Relaxed structures: Bi2Sb2STe5

Sheets with different numbers of (001) layers were taken from layered Bi2Sb2STe5, stacked as in the bulk. Indices refer to the conventional cell of the ordered crystal (P2/m). Each sheet stands free in vacuum, and its atoms and in-plane lattice relaxed.

Bi2Sb2STe5 (P2/m), relaxed in rVV10 (our DFT code):
{"group": "P2/m", "cell": {"a": 7.543, "b": 4.366, "c": 10.51, "beta": 103.71}, "sites": [["Bi", "2m", 0.3824, 0, 0.1931], ["S", "1a", 0, 0, 0], ["Sb", "2n", 0.0963, 0.5, 0.8225], ["Te", "1e", 0.5, 0.5, 0], ["Te", "2m", 0.2087, 0, 0.6554], ["Te", "2n", 0.2768, 0.5, 0.3709]]}

Bi2Sb2STe5 (P2/m), relaxed in r2SCAN+D3(BJ) (our DFT code):
{"group": "P2/m", "cell": {"a": 7.379, "b": 4.271, "c": 10.555, "beta": 103.45}, "sites": [["Bi", "2m", 0.3814, 0, 0.1894], ["S", "1a", 0, 0, 0], ["Sb", "2n", 0.0969, 0.5, 0.8271], ["Te", "1e", 0.5, 0.5, 0], ["Te", "2m", 0.2097, 0, 0.6637], ["Te", "2n", 0.2743, 0.5, 0.3634]]}

A sheet of Bi2Sb2STe5 (P2/m), 1 layer, relaxed in HSE06+D3 (VASP):
10
Lattice="4.2419 0 0 0 7.3453 0 0 0 20.5728" pbc="T T F"
Te 2.121 1.115 6.571
Te 0 4.978 6.835
Bi 0 2.331 8.347
Sb 2.121 6.206 8.5
S 0 0 10.286
Te 2.121 3.673 10.286
Sb 2.121 1.139 12.073
Bi 0 5.014 12.225
Te 0 2.367 13.738
Te 2.121 6.231 14.002

A sheet of Bi2Sb2STe5 (P2/m), 1 layer, relaxed in rVV10 (our DFT code):
10
Lattice="4.3293 0 0 0 7.4936 0 0 0 20.5728" pbc="T T F"
Te 2.165 1.15 6.483
Te 0 5.077 6.74
Bi 0 2.389 8.298
Sb 2.165 6.333 8.454
S 0 0 10.286
Te 2.165 3.747 10.286
Sb 2.165 1.16 12.119
Bi 0 5.105 12.274
Te 0 2.416 13.833
Te 2.165 6.344 14.09

A sheet of Bi2Sb2STe5 (P2/m), 1 layer, relaxed in r2SCAN+D3(BJ) (our DFT code):
10
Lattice="4.2586 0 0 0 7.3669 0 0 0 20.5728" pbc="T T F"
Te 2.129 1.13 6.55
Te 0 4.991 6.813
Bi 0 2.343 8.338
Sb 2.129 6.227 8.491
S 0 0 10.286
Te 2.129 3.683 10.286
Sb 2.129 1.14 12.081
Bi 0 5.024 12.234
Te 0 2.376 13.76
Te 2.129 6.237 14.023

A sheet of Bi2Sb2STe5 (P2/m), 2 layers, relaxed in HSE06+D3 (VASP):
20
Lattice="4.2463 0 0 0 7.3485 0 0 0 30.7505" pbc="T T F"
Te 2.123 1.105 6.542
Te 0 4.969 6.803
Bi 0 2.319 8.321
Sb 2.123 6.2 8.461
S 0 7.344 10.243
Te 2.123 3.663 10.256
Sb 2.123 1.126 12.016
Bi 0 5 12.199
Te 0 2.351 13.689
Te 2.123 6.22 13.974
Te 2.123 3.561 16.777
Te 0 0.081 17.061
Bi 0 4.781 18.551
Sb 2.123 1.306 18.734
S 0 2.437 20.508
Te 2.123 6.119 20.495
Sb 2.123 3.581 22.29
Bi 0 0.113 22.429
Te 0 4.812 23.947
Te 2.123 1.327 24.208

A sheet of Bi2Sb2STe5 (P2/m), 2 layers, relaxed in rVV10 (our DFT code):
20
Lattice="4.3473 0 0 0 7.5166 0 0 0 30.7505" pbc="T T F"
Te 2.174 1.151 6.471
Te 0 5.088 6.724
Bi 0 2.388 8.283
Sb 2.174 6.348 8.422
S 0 0.006 10.252
Te 2.174 3.755 10.262
Sb 2.174 1.161 12.069
Bi 0 5.116 12.243
Te 0 2.421 13.791
Te 2.174 6.354 14.066
Te 2.174 3.651 16.685
Te 0 0.068 16.96
Bi 0 4.889 18.507
Sb 2.174 1.327 18.682
S 0 2.482 20.499
Te 2.174 6.25 20.489
Sb 2.174 3.656 22.328
Bi 0 0.1 22.467
Te 0 4.917 24.027
Te 2.174 1.337 24.279

A sheet of Bi2Sb2STe5 (P2/m), 2 layers, relaxed in r2SCAN+D3(BJ) (our DFT code):
20
Lattice="4.2646 0 0 0 7.3722 0 0 0 30.7505" pbc="T T F"
Te 2.132 1.124 6.508
Te 0 4.985 6.767
Bi 0 2.332 8.3
Sb 2.132 6.222 8.434
S 0 0 10.226
Te 2.132 3.68 10.241
Sb 2.132 1.129 12.004
Bi 0 5.011 12.194
Te 0 2.359 13.694
Te 2.132 6.234 13.978
Te 2.132 3.579 16.773
Te 0 0.081 17.057
Bi 0 4.802 18.557
Sb 2.132 1.311 18.746
S 0 2.44 20.524
Te 2.132 6.132 20.51
Sb 2.132 3.59 22.317
Bi 0 0.109 22.45
Te 0 4.828 23.984
Te 2.132 1.316 24.243
